Computed properties of MgCd4Te3S2 (Cm)

This crystal was modelled from MgCd4Te5 (Imm2; itself made from CdTe by substitution) by replacing 40% of the Te by S in an ordered pattern.

r2SCAN: meta-GGA DFT (our DFT code), gave the structure
HSE06: hybrid DFT (our DFT code), at the r2SCAN geometry
PBEsol: plane-wave DFT (our DFT code), relaxed for itself

Computing times, on virtual CPUs of a shared AMD EPYC server
Method | k-points | One run
r2SCAN (our DFT code) | 5×5×5 | 2.7 min on 1 CPU
PBEsol (our DFT code) | 5×5×5 | 1.8 min on 1 CPU
r2SCAN+D3(BJ) (our DFT code) | 5×5×5 | 84 s on 1 CPU
PBE0 (VASP) | 3×3×3 | not given
HSE06 (our DFT code) | 3×3×3 | 55 s on 2 CPUs
One run is the wall time to compute the 10-atom cell from scratch, at fixed geometry with those k-points, plus any analysis of its bands, orbitals and charges, which differs between methods.

Spin-orbit coupling is left out of the properties listed below, though the crystal holds Te. The formation energy's elemental references include the S8 molecule.

Monoclinic, Cm (No. 8), with a = 22.981 Å, b = 4.438 Å, c = 6.220 Å, β = 105.5°
Mg 2a (0.4877, 0, 0.509)
Cd 2a (0.9021, 0, 0.872), 2a (0.1103, 0, 0.129), 2a (0.6987, 0, 0.668), 2a (0.3008, 0, 0.323)
S 2a (0.3980, 0, 0.647), 2a (0.2044, 0, 0.457)
Te 2a (0.0000, 0, 0.257), 2a (0.5979, 0, 0.843), 2a (0.8001, 0, 0.044)

Mg has 1 S at 2.44 and 3 Te at 2.77 to 2.81 Å.

Property | r2SCAN | HSE06 | PBEsol
Band gap (eV) | 1.25 | 1.64 | 0.73
Formation energy (eV/atom) | −0.760 | n/a | −0.567
Volume per atom (Å³) | 30.56 | n/a | 29.76
Harmonic-mean electron mass (m_e) | 0.140 | n/a | 0.098
Harmonic-mean hole mass (m_e) | 0.34 | n/a | 0.24

In r2SCAN the gap is direct; the valence edge is mainly Te p. PBE0 typically makes a semiconductor's gap 0.5 eV too wide. The hybrid PBE0 in the program VASP disagrees on the band gap, giving 2.27 eV.

At 0 K, r2SCAN finds no imaginary vibration at the zone centre. Its r2SCAN energy of mixing from MgCd4Te5 and MgCd4S5 in the Imm2 structure is +36 meV/atom.